AuCuBi2O2Se2 (P-4m2)

This crystal was built from AgCuBi2O2Se2 (P-4m2) by replacing Ag by Au.

VASP relaxed the cell in HSE06, with PBE PAW potentials (O, Cu, Se, Au, Bi_d), a 520 eV cutoff, Gaussian smearing of 0.02 eV, 25% exact exchange screened at 0.2 1/Å, and energies, forces and stresses corrected to twice the k-points along each axis by r2SCAN's change. A copy was also relaxed with r2SCAN (VASP) and the machine-learned potential MACE-MPA-0.

Computing times, on virtual CPUs of a shared Intel Xeon server
Method | k-points | One run
HSE06 (VASP) | 4×4×2 | 6.9 min on 8 CPUs
r2SCAN (VASP) | 6×6×3 | 4.5 min on 1 CPU
LAK (VASP) | 6×6×3 | 4 min on 2 CPUs
TASK (VASP) | 6×6×3 | 20 min on 1 CPU
sX-LDA (VASP) | 4×4×2 | 3.6 min on 12 CPUs
MACE-MPA-0 | n/a | under 1 s on 1 CPU
One run is the wall time to compute the 8-atom cell from scratch, at fixed geometry with those k-points, plus any analysis of its bands, orbitals and charges, which differs between methods. Semilocal runs correct the energies, forces and stresses of HSE06 (VASP) for a coarse k-mesh, and a single run's time leaves them out.

A machine-learned potential finds that this structure, once disturbed, distorts and gains at least 49 meV per atom. Spin-orbit coupling is left out of the properties listed below, though the crystal holds Bi. The HSE06 k-mesh is coarse, which can put its gap about 0.05 eV off.

Property | HSE06 | r2SCAN | MACE-MPA-0
Band gap (eV) | 0.80 | 0.42 | n/a
Formation energy (eV/atom) | −0.606 | −0.647 | −0.659
Volume per atom (Å³) | 18.13 | 18.24 | 18.70
Harmonic-mean electron mass (m_e) | 0.197 | 0.198 | n/a
Harmonic-mean hole mass (m_e) | 0.39 | 0.41 | n/a

In HSE06 the gap is indirect. All-electron WC in the program FLEUR disagrees on the band gap, giving 0.00 eV. WC in the program Quantum ESPRESSO disagrees on the band gap, giving 0.00 eV.

At 0 K, PBEsol in the program VASP finds it unstable, with imaginary vibration at the zone centre (down to 62i cm⁻¹).

{"space_group": "P-4m2 (No. 115)", "abc_angstrom": [3.934, 3.934, 9.371], "angles": [90, 90, 90], "sites": [["O", "1c", 0.5, 0.5, 0.5], ["O", "1d", 0, 0, 0.5], ["Cu", "1b", 0.5, 0.5, 0], ["Se", "2g", 0.5, 0, 0.1928], ["Au", "1a", 0, 0, 0], ["Bi", "2g", 0, 0.5, 0.3673]]}